Relaxed structures: AgAlTe2

Films of AgAlTe2 with (11-20) faces were cut to different thicknesses. Each has the bulk's composition, and bare surfaces. Indices refer to the conventional cell of the ordered crystal (R-3m). On the cubic axes of the simpler crystal in which Al and Ag aren't told apart, (11-20) is of the type {110}. The in-plane lattice was held at the bulk's, and all atoms relaxed.

The (11-20) surface of AgAlTe2 (R-3m), 4.1 Å film, relaxed in PBE:
8
Lattice="7.3011 0 0 -2.2938 6.7067 0 0 0 15.0462" pbc="T T F"
Te 0.474 1.935 5.851
Te 4.533 4.771 5.851
Ag 2.504 3.353 6.737
Al -1.147 3.353 7.415
Al 0 0 7.631
Ag 3.651 0 8.309
Te 5.68 1.418 9.195
Te -0.673 5.289 9.195

The (11-20) surface of AgAlTe2 (R-3m), 6.1 Å film, relaxed in PBE:
12
Lattice="7.3011 0 0 -2.2938 6.7067 0 0 0 17.0923" pbc="T T F"
Ag 3.651 0 6.463
Te 1.012 1.743 6.5
Te 3.995 4.963 6.5
Al -1.147 3.353 6.939
Al 0 0 8.546
Te 4.947 1.48 8.546
Ag 2.504 3.353 8.546
Te 0.061 5.227 8.546
Al -1.147 3.353 10.153
Ag 3.651 0 10.629
Te 1.012 1.743 10.592
Te 3.995 4.963 10.592

The (11-20) surface of AgAlTe2 (R-3m), 8.2 Å film, relaxed in PBE:
16
Lattice="7.3011 0 0 -2.2938 6.7067 0 0 0 19.1385" pbc="T T F"
Te 0.472 1.934 4.148
Te 4.535 4.772 4.148
Ag 2.504 3.353 5.026
Al -1.147 3.353 5.712
Al 0 0 5.929
Ag 3.651 0 6.584
Te 5.674 1.417 7.489
Te -0.667 5.29 7.489
Te 0.48 1.937 11.65
Te 4.527 4.77 11.65
Ag 2.504 3.353 12.555
Al -1.147 3.353 13.209
Al 0 0 13.426
Ag 3.651 0 14.113
Te 5.682 1.419 14.991
Te -0.675 5.288 14.991
